Relaxed structures: Ti3Nb2C2N3

The amount of W in Ti3Nb2C2N3 was varied, by putting it in place of one Nb atom (next to 3 C and 3 N) in cells of 30 and 20 atoms. In each cell the atoms and the lattice relaxed.

W substituting for Nb (next to 3 C and 3 N) in Ti3Nb2C2N3 (R3m), 16.7% W, relaxed in PBE (VASP):
30
Lattice="4.5906 2.6504 0.0006 4.5903 -2.6497 0.0003 -1.5314 -0.8842 -12.6673" pbc="T T T"
Ti -1.511 -0.872 -12.598
Ti 1.531 -0.908 -12.603
Ti 4.569 -0.87 -12.603
C 0 0 -11.364
C 3.057 0 -11.364
C 6.119 -0.003 -11.364
Ti 1.527 0.882 -10.152
Ti 3.057 -1.765 -10.133
Ti 4.59 0.881 -10.133
N 1.531 -0.884 -8.897
N 4.59 -0.882 -8.896
N 3.061 1.767 -8.898
Ti 0.029 0.017 -7.631
Ti 3.059 -0.032 -7.628
Ti 6.092 0.016 -7.628
C 3.06 -1.767 -6.423
C 1.532 0.884 -6.422
C 4.589 0.884 -6.423
W 3.062 1.768 -5.332
Nb 1.529 -0.884 -5.087
Nb 4.589 -0.883 -5.087
N 6.204 -0.051 -3.81
N -0.083 -0.048 -3.809
N 3.058 0.098 -3.81
Nb 3.057 -1.722 -2.473
Nb 1.492 0.862 -2.467
Nb 4.627 0.859 -2.473
N 3.06 1.767 -1.206
N 1.528 -0.884 -1.143
N 4.589 -0.884 -1.143

W substituting for Nb (next to 3 C and 3 N) in Ti3Nb2C2N3 (R3m), 25% W, relaxed in PBE (VASP):
20
Lattice="-3.0567 0 0 1.5284 2.6472 0 0 -1.7648 -25.3272" pbc="T T T"
Ti -1.528 0.882 -25.249
C -1.528 -0.882 -24.016
Ti 0 0 -22.802
N -1.528 0.882 -21.536
Ti -1.528 -0.882 -20.275
C 0 0 -19.068
W -1.528 0.882 -17.88
N -1.528 -0.882 -16.482
Nb 0 0 -15.133
N -1.528 0.882 -13.834
Ti 0 1.765 -12.609
C 0 0 -11.37
Ti -1.528 0.882 -10.142
N 0 1.765 -8.903
Ti 0 0 -7.641
C -1.528 0.882 -6.432
Nb 0 1.765 -5.146
N 0 0 -3.786
Nb -1.528 0.882 -2.471
N 0 1.765 -1.161
